NaMg2AlSe3S (Cm)

NaMg2AlSe3S was modelled from NaMg2AlS4 (I-42m) by replacing 75% of the S by Se in an ordered pattern.

PBEsol: plane-wave DFT (VASP), gave the structure
HSE06: hybrid DFT (VASP), relaxed for itself
MACE-MPA-0: machine-learned potential, relaxed for itself

Computing times, on virtual CPUs of a shared Intel Xeon server
Method | k-points | One run
PBEsol (VASP) | 6×6×6 | 1.7 min on 1 CPU
HSE06 (VASP) | 3×3×3 | 3.8 min on 4 CPUs
MACE-MPA-0 | n/a | under 1 s on 1 CPU
One run is the wall time to compute the 8-atom cell from scratch, at fixed geometry with those k-points, plus any analysis of its bands, orbitals and charges, which differs between methods. Semilocal runs correct the energies, forces and stresses of HSE06 (VASP) for a coarse k-mesh, and a single run's time leaves them out.

The formation energy's elemental references include the S8 molecule. The HSE06 k-mesh is coarse, which can put its gap about 0.05 eV off.

The crystal is monoclinic (Cm). Its primitive cell in fractional coordinates:
a, b, c = 6.746, 6.876, 6.784 Å; α, β, γ = 125.73°, 125.16°, 81.07°
Na 0.0017 0.9794 0
Mg 0.2477 0.7471 0.4863
Mg 0.7614 0.2608 0.5137
Al 0.4909 0.5044 0
S 0.154 0.5887 0
Se 0.4017 0.4082 0.5527
Se 0.5935 0.156 0
Se 0.849 0.8554 0.4473

Na has 1 S at 2.72 and 3 Se at 2.82 to 2.83 Å; Mg has 1 S at 2.47 and 3 Se at 2.58 to 2.59 Å; Al has 1 S at 2.26 and 3 Se at 2.38 to 2.39 Å.

At 0 K, PBEsol finds no imaginary vibration at the zone centre.

Property | Method and value
Band gap (eV) | PBEsol gives 2.58, HSE06 gives 3.71
Formation energy (eV/atom) | PBEsol gives −1.143, HSE06 gives −1.322, MACE-MPA-0 gives −1.174
Volume per atom (Å³) | PBEsol gives 25.11, HSE06 gives 25.39, MACE-MPA-0 gives 26.08
Bulk modulus (GPa) | PBEsol gives 40, MACE-MPA-0 gives 39
Harmonic-mean electron mass (m_e) | PBEsol gives 0.213, HSE06 gives 0.232
Shear modulus (GPa) | PBEsol gives 12, MACE-MPA-0 gives 13
Debye temperature from elasticity (K) | PBEsol gives 226, MACE-MPA-0 gives 234

In PBEsol the gap is direct; the valence edge is mainly Se p; the conduction edge is mainly Se s and Mg s.